Tetragonal YCuNiB2C from first principles

This crystal was derived from YRhNiB2C (I-4m2) by replacing Rh by Cu.

Structure relaxed by r2SCAN in our DFT code. Relaxed separately: PBEsol (our DFT code).

Computing times, on virtual CPUs of a shared AMD EPYC server
Method | k-points | One run
r2SCAN (our DFT code) | 10×10×10 | 56 s on 1 CPU
PBEsol (our DFT code) | 10×10×10 | 40 s on 1 CPU
LAK (VASP) | 10×10×10 | not given
HSE06 (our DFT code) | 8×8×8 | 53 s on 4 CPUs
HSE12s (our DFT code) | 8×8×8 | 40 s on 4 CPUs
One run is the wall time to compute the 6-atom cell from scratch, at fixed geometry with those k-points, plus any analysis of its bands, orbitals and charges, which differs between methods.

The properties listed below are for a state with no moment on Ni. The formation energy's elemental references include diamond-cubic C. The plasma energy is the unscreened one, from the bands' slopes on the Fermi surface, which was sampled on a fine grid of its own, and not on the k-mesh. It is not the plasmon's energy, which is shifted by transitions between bands. Among metals that have been measured, Drude fits to optical data mostly come within 10% of such values for simple and noble metals. They are up to about 40% lower for transition metals and their compounds, and lower still for strongly correlated ones. The mean over directions is a root mean square. The resistivity is only the part that phonons cause in a perfect, ordered crystal, by the Boltzmann equation with harmonic phonons and no thermal expansion. In tests, half of 74 compounds measured 1.1 to 2 times r2SCAN's value, or 1.2 to 2.1 times PBEsol's, in part from their defects. A quarter measured more, carbides often several times as much, and a few about a third less than was computed. The mean over directions is the inverse of the mean conductivity, and is near a polycrystal's value.

data_YCuNiB2C
_symmetry_space_group_name_H-M 'I-4m2'
_symmetry_Int_Tables_number 119
_cell_length_a 3.517
_cell_length_b 3.517
_cell_length_c 10.772
_cell_angle_alpha 90
_cell_angle_beta 90
_cell_angle_gamma 90
loop_
_atom_site_label
_atom_site_fract_x
_atom_site_fract_y
_atom_site_fract_z
B1 0 0 0.3636
C1 0 0 0.5
Ni1 0 0.5 0.25
Y1 0 0 0
Cu1 0.5 0 0.25

At 0 K, r2SCAN finds no imaginary vibration in a supercell of 384 atoms.

Formation energy (eV/atom): r2SCAN gives −0.461, PBEsol gives −0.424
Volume per atom (Å³): r2SCAN gives 11.10, PBEsol gives 10.88
Resistivity from phonons at 300 K (mean over directions), in μΩ cm: r2SCAN gives 31.2, PBEsol gives 29.4
Drude plasma energy (mean over directions), in eV: r2SCAN gives 4.74, PBEsol gives 4.77

It has no band gap in r2SCAN. It has none in HSE06 or HSE12s either.